Relaxed structures: HfZrO4

One point defect at a time was put into strained HfZrO4: O vacancy (site 2 of 2); Zr vacancy; Zr interstitial. The perfect cell has 24 atoms. Its lattice was held, and the atoms relaxed.

HfZrO4 (P-4m2), under -0.75% of biaxial strain in the (001) plane, relaxed in LDA (GPAW):
{"group": "P-4m2", "cell": {"a": 3.518, "c": 5.109}, "sites": [["Hf", "1a", 0, 0, 0], ["O", "2g", 0, 0.5, 0.2941], ["O", "2g", 0, 0.5, 0.7951], ["Zr", "1c", 0.5, 0.5, 0.5]]}

A neutral O vacancy (site 2 of 2) in HfZrO4 (P-4m2), under -0.75% of biaxial strain in the (001) plane, 24-atom cell, relaxed in LDA (GPAW):
23
Lattice="0 -7.0362 0 7.0362 0 0 -3.5181 -3.5181 5.1089" pbc="T T T"
Hf 0 -7.021 0.021
Hf 0 -3.533 0.021
O 1.753 -7.021 1.043
O 5.283 -7.021 1.043
O 1.753 -3.533 1.043
O 5.283 -3.533 1.043
O 0 -5.277 1.496
O 3.518 -5.277 1.485
O 3.518 -1.759 1.499
O 0 -1.759 1.557
Zr 1.78 -1.759 2.535
Zr 5.256 -1.759 2.535
Zr -1.739 -5.277 2.569
Zr 1.739 -5.277 2.569
O -1.688 -7.061 3.608
O 1.688 -7.061 3.608
O -1.688 -3.493 3.608
O 1.688 -3.493 3.608
O 3.518 -8.795 4.06
O 0 -5.277 4.067
O 3.518 -5.277 4.069
Hf 0 -10.496 5.08
Hf 0 -7.094 5.08

A neutral Zr vacancy in HfZrO4 (P-4m2), under -0.75% of biaxial strain in the (001) plane, 24-atom cell, spin-polarized, relaxed in LDA (GPAW):
{"group": "I-4m2", "cell": {"a": 7.036, "c": 10.218}, "sites": [["Hf", "8g", 0.25, 0.25, 0], ["O", "8i", 0, 0.2189, 0.1098], ["O", "8i", 0, 0.2229, 0.6193], ["O", "8i", 0, 0.2602, 0.3772], ["O", "8i", 0, 0.2741, 0.8694], ["Zr", "2d", 0, 0.5, 0.75], ["Zr", "4e", 0, 0, 0.2426]]}

A neutral Zr interstitial in HfZrO4 (P-4m2), under -0.75% of biaxial strain in the (001) plane, 24-atom cell, relaxed in LDA (GPAW):
{"group": "I4/mmm", "cell": {"a": 7.036, "c": 10.218}, "sites": [["Hf", "4d", 0, 0.5, 0.25], ["Hf", "4e", 0, 0, 0.2614], ["O", "16n", 0, 0.2505, 0.3733], ["O", "16n", 0, 0.2511, 0.1257], ["Zr", "2a", 0, 0, 0], ["Zr", "8h", 0.2367, 0.2367, 0.5]]}
